Computed properties of W2VC2Si (Cm)

This crystal was derived from W2MoC2Si (Cm; itself made from WC by substitution) by replacing Mo by V.

Method
PBEsol: plane-wave DFT, gave the structure
SevenNet-l3i5: machine-learned potential, relaxed for itself

Computing times, on virtual CPUs of a shared AMD EPYC server
Method | k-points | One run
PBEsol | 13×13×6 | 75 s on 1 CPU
r2SCAN+D3(BJ) | 13×13×6 | 69 s on 1 CPU
HSE06 | 11×11×5 | 68 s on 4 CPUs
HSEsol+SOC | 11×11×5 | 3.2 min on 12 CPUs
SevenNet-l3i5 | n/a | under 1 s on 1 CPU
One run is the wall time to compute the 6-atom cell from scratch, at fixed geometry with those k-points, plus any analysis of its bands, orbitals and charges, which differs between methods.

The formation energy's elemental references include diamond-cubic C. The plasma energy is the unscreened one, from the bands' slopes on the Fermi surface, which was sampled on a fine grid of its own, and not on the k-mesh. It is not the plasmon's energy, which is shifted by transitions between bands. Among metals that have been measured, Drude fits to optical data mostly come within 10% of such values for simple and noble metals. They are up to about 40% lower for transition metals and their compounds, and lower still for strongly correlated ones. The mean over directions is a root mean square. Spin-orbit coupling can matter with W: in tests on metals with 5d elements, it lowered the plasma energy by 5% typically and 17% at most. The resistivity is only the part that phonons cause in a perfect, ordered crystal, by the Boltzmann equation with harmonic phonons and no thermal expansion. In tests, half of 74 compounds measured 1.1 to 2 times r2SCAN's value, or 1.2 to 2.1 times PBEsol's, in part from their defects. A quarter measured more, carbides often several times as much, and a few about a third less than was computed. Spin-orbit coupling is left out, and can matter with W: in tests with Ta, W, Re, Ir and Pt, leaving it out put the resistivity 4 to 36% low. With a mean free path under about 3 nm a real metal's resistivity begins to saturate. That is left out, and may be why PBEsol puts titanium's and vanadium's about 25% high. The mean over directions is the inverse of the mean conductivity, and is near a polycrystal's value.

Structure
data_W2VC2Si
_symmetry_space_group_name_H-M 'Cm'
_symmetry_Int_Tables_number 8
_cell_length_a 7.918
_cell_length_b 2.893
_cell_length_c 5.97
_cell_angle_alpha 90
_cell_angle_beta 96.48
_cell_angle_gamma 90
loop_
_atom_site_label
_atom_site_fract_x
_atom_site_fract_y
_atom_site_fract_z
C1 0.9241 0 0.6048
C2 0.6135 0 0.2802
Si1 0.3035 0 0.9221
V1 0.0325 0 0.0359
W1 0.6324 0 0.6423
W2 0.3274 0 0.348

Properties
Formation energy (eV/atom): PBEsol gives 0.033, SevenNet-l3i5 gives −0.043
Volume per atom (Å³): PBEsol gives 11.32, SevenNet-l3i5 gives 11.49
Resistivity from phonons at 300 K (mean over directions), in μΩ cm: PBEsol gives 83.0
Drude plasma energy (mean over directions), in eV: PBEsol gives 3.30

It has no band gap in PBEsol, and the states at the Fermi level are mainly W d and V d. It has none in HSE06 or HSEsol+SOC either.

Stability
At 0 K, PBEsol finds no imaginary vibration in a supercell of 300 atoms, though SevenNet-l3i5 finds it unstable, with imaginary vibration in a supercell of 48 atoms (down to 59i cm⁻¹). In PBEsol it is unstable against its elements.